Relaxed structures: Pd2Ge

Films of Pd2Ge with (10-10) faces were cut to different thicknesses. Each has the bulk's composition, and bare surfaces. The in-plane lattice was held at the bulk's, and all atoms relaxed.

Pd2Ge (P-62m), relaxed in PBEsol:
{"group": "P-62m", "cell": {"a": 6.712, "c": 3.391}, "sites": [["Ge", "1b", 0, 0, 0.5], ["Ge", "2c", "1/3", "2/3", 0], ["Pd", "3f", 0, 0.271, 0], ["Pd", "3g", 0, 0.6101, 0.5]]}

The (10-10) surface of Pd2Ge (P-62m), 5.8 Å film, relaxed in PBEsol:
9
Lattice="6.7124 0 0 0 3.3907 0 0 0 17.5326" pbc="T T F"
Pd 4.864 1.695 6.65
Ge 6.679 0 6.864
Pd 2.428 0 7.145
Pd 5.04 0 8.766
Pd 0.701 1.695 8.766
Ge 3.237 1.695 8.766
Pd 2.428 0 10.388
Ge 6.679 0 10.669
Pd 4.864 1.695 10.883

The (10-10) surface of Pd2Ge (P-62m), 11.6 Å film, relaxed in PBEsol:
18
Lattice="6.7124 0 0 0 3.3907 0 0 0 23.3456" pbc="T T F"
Pd 4.926 1.695 6.704
Ge 0.012 0 6.864
Pd 2.474 0 7.12
Pd 0.713 1.695 8.707
Ge 3.304 1.695 8.69
Pd 5.121 0 8.883
Pd 2.404 0 10.303
Ge 6.682 0 10.729
Pd 4.569 1.695 11.094
Pd 1.213 1.695 12.252
Ge 3.326 0 12.617
Pd 5.761 0 13.042
Pd 1.765 0 14.463
Pd 4.069 1.695 14.638
Ge 6.66 1.695 14.656
Pd 5.831 0 16.226
Ge 3.368 0 16.482
Pd 1.57 1.695 16.642

The (10-10) surface of Pd2Ge (P-62m), 17.4 Å film, relaxed in PBEsol:
27
Lattice="6.7124 0 0 0 3.3907 0 0 0 29.1587" pbc="T T F"
Pd 4.939 1.695 6.702
Ge 0.027 0 6.867
Pd 2.492 0 7.135
Pd 0.728 1.695 8.71
Ge 3.322 1.695 8.704
Pd 5.138 0 8.879
Pd 2.41 0 10.312
Ge 6.697 0 10.729
Pd 4.576 1.695 11.081
Pd 1.285 1.695 12.305
Ge 3.326 0 12.64
Pd 5.778 0 13.011
Pd 1.79 0 14.579
Pd 4.061 1.695 14.579
Ge 6.688 1.695 14.579
Pd 5.778 0 16.148
Ge 3.326 0 16.518
Pd 1.285 1.695 16.854
Pd 4.576 1.695 18.077
Ge 6.697 0 18.43
Pd 2.41 0 18.847
Pd 5.138 0 20.28
Pd 0.728 1.695 20.449
Ge 3.322 1.695 20.454
Pd 2.492 0 22.023
Ge 0.027 0 22.292
Pd 4.939 1.695 22.457
